Tm2Cu9Mn3P7 (Pm)

The starting structure is that of Pr2Cu9Mn3As7 (P-6), with Pr replaced by Tm, and As replaced by P.

VASP relaxed the atoms and the lattice in PBE, with PBE PAW potentials (P, Mn_pv, Cu, Tm_3), a 520 eV cutoff, Gaussian smearing of 0.1 eV and 3×3×7 k-points along the computed cell's own vectors. The spins are collinear and spin–orbit coupling is left out, so no moment has an orbital part. An atom's moment is the part within a sphere round it, so the atoms' moments needn't add up to the cell's. In a test, such moments on V to Ni lay typically 0.2 to 0.4 μB from measured ordered moments. In a test, a search of spin orders like the one below ended with antiparallel spins for three in four known antiferromagnets, and with parallel ones for seven in eight ferromagnets.

Computing times, on virtual CPUs of a shared Intel Xeon server
Method | k-points | Work | Runs | Total CPU time
PBE (VASP) | 3×3×7 | 1 cell of 21 atoms, relaxed | 12 | 8.5 h
A total includes any relaxation, mostly from another method's geometry, and further runs for band edges, spin states, other properties or references, whose cells and meshes can differ.

The relaxed crystal lies within 0.1 Å of the higher symmetry P-6. In a test of crystals so near a higher symmetry, about one in twenty had stopped over 1 meV per atom short of its minimum. The 4f electrons of Tm are frozen in the core, as in Tm³⁺, so no computed moment includes theirs. By Hund's rules the free ion has 7 μB, from spin and orbit together, and a crystal's field can lower that. The PBE formation energy is against the pure elements, each relaxed by the same method, and has no fitted corrections. In a test on known compounds, such values lay typically 0.05 eV per atom from measured enthalpies, and over 0.18 in one case of ten. It doesn't show whether the crystal is stable against other compounds.

The crystal is monoclinic, Pm (No. 6), with a = 9.511 Å, b = 3.747 Å, c = 9.525 Å, β = 119.9°. These and the sites are of the conventional cell, and the computed one has 21 atoms.

Element | Site | Position | Spin moment in PBE, without the 4f electrons of Tm (μB)
P | 1a | 0.3800, 0, 0.9134 | 0.03
P | 1a | 0.0851, 0, 0.4654 | 0.03
P | 1a | 0.5337, 0, 0.6193 | 0.00
P | 1b | 0.2500, 1/2, 0.2046 | 0.03
P | 1b | 0.7949, 1/2, 0.0440 | 0.01
P | 1b | 0.9551, 1/2, 0.7518 | −0.01
P | 1a | 0.6660, 0, 0.3339 | 0.02
Mn | 1b | 0.5808, 1/2, 0.1179 | 3.60
Mn | 1b | 0.8863, 1/2, 0.4698 | 3.56
Mn | 1b | 0.5378, 1/2, 0.4149 | −3.42
Cu | 1a | 0.6209, 0, 0.9057 | 0.03
Cu | 1a | 0.0955, 0, 0.7159 | 0.04
Cu | 1a | 0.2857, 0, 0.3796 | 0.01
Cu | 1a | 0.3846, 0, 0.1644 | 0.02
Cu | 1a | 0.8341, 0, 0.2210 | 0.04
Cu | 1a | 0.7792, 0, 0.6149 | 0.01
Cu | 1b | 0.2384, 1/2, 0.9425 | 0.03
Cu | 1b | 0.0560, 1/2, 0.2946 | 0.03
Cu | 1b | 0.7031, 1/2, 0.7600 | 0.00
Tm | 1a | 0.9999, 0, 0.0005 | 0.04
Tm | 1b | 0.3328, 1/2, 0.6658 | 0.02

Net spin moment of the 21-atom cell, without the 4f electrons of Tm: PBE gives 4.40 μB
Formation energy: PBE gives −0.438 eV/atom
Volume: PBE gives 14.01 Å³ per atom

In PBE the state given has antiparallel spins that don't cancel, and no gap or one of under 0.1 eV. Its spins started with sizes of 4 μB on Mn. The crystal was first relaxed from a start with parallel spins, and one other pattern of signs was then tried at that geometry. That lay 128 meV per atom of Mn below the first state, so it was relaxed in its turn and is the one given. The first had parallel spins, with a net moment of 10.35 μB for this cell. An order that wasn't tried may lie lower. The relaxation kept the symmetry of the atoms and their starting spins. Any distortions of under 0.02 Å were then averaged out. The crystal started in the space group P-6 and ended in Pm. That change may belong to this one state at 0 K, and need not be seen in a sample.